Computed properties of Ca4SbBr5 (C2/m)

This crystal was derived from Ba4SbBr5 (C2/m) by replacing Ba by Ca.

We optimised the atoms and lattice with plane-wave HSE06 in our DFT code, keeping the symmetry. We then ran the hybrid DD-RSH-CAM+SOC (our DFT code) on the result. For comparison we relaxed it with r2SCAN (our DFT code) and the machine-learned potential SevenNet-l3i5.

Computing times, on virtual CPUs of a shared AMD EPYC server
Method | k-points | One run
HSE06 (our DFT code) | 5×3×5 | 58 s on 4 CPUs
r2SCAN (our DFT code) | 5×3×5 | 72 s on 1 CPU
MGGAC (VASP) | 5×3×5 | not given
DD-RSH-CAM+SOC (our DFT code) | 3×2×3 | 3.5 min on 4 CPUs
SevenNet-l3i5 | n/a | under 1 s on 1 CPU
One run is the wall time to compute the 10-atom cell from scratch, at fixed geometry with those k-points, plus any analysis of its bands, orbitals and charges, which differs between methods. One run of DD-RSH-CAM+SOC (our DFT code) leaves out the run for its permittivity.

An atom moved by 1.1 Å as the cell relaxed, so its bonds may not be those that it was built with. The cell's proportions changed by 47% as it relaxed. The formation energy's elemental references include the Br2 molecule. DD-RSH-CAM is a range-separated dielectric-dependent hybrid on PBE, with full exact exchange at short range and a share 1/ε∞ at long range. Its range is here the published mean, and isn't fitted. By the cell's electronic permittivity in r2SCAN, 1/ε∞ is 26.8%.

{"space_group": "C2/m (No. 12)", "abc_angstrom": [18.718, 4.378, 8.639], "angles": [90, 104.59, 90], "sites": [["Br", "2c", 0, 0, 0.5], ["Br", "4i", 0.6667, 0, 0.3317], ["Br", "4i", 0.3293, 0, 0.1327], ["Sb", "2a", 0, 0, 0], ["Ca", "4i", 0.1681, 0, 0.1099], ["Ca", "4i", 0.5025, 0, 0.2473]]}

At 0 K, PBEsol in our DFT code finds no imaginary vibration at the zone centre.

Property | Method and value
Band gap (eV) | HSE06 gives 2.16, r2SCAN gives 1.67, DD-RSH-CAM+SOC gives 3.09
Formation energy (eV/atom) | HSE06 gives −1.998, r2SCAN gives −2.137, SevenNet-l3i5 gives −1.851
Volume per atom (Å³) | HSE06 gives 34.26, r2SCAN gives 33.57, SevenNet-l3i5 gives 34.53
Bulk modulus (GPa) | SevenNet-l3i5 gives 13
Harmonic-mean electron mass (m_e) | HSE06 gives 0.473, r2SCAN gives 0.484
Harmonic-mean hole mass (m_e) | HSE06 gives 0.56, r2SCAN gives 0.58
Shear modulus (GPa) | SevenNet-l3i5 gives 6

In HSE06 the gap is nearly direct.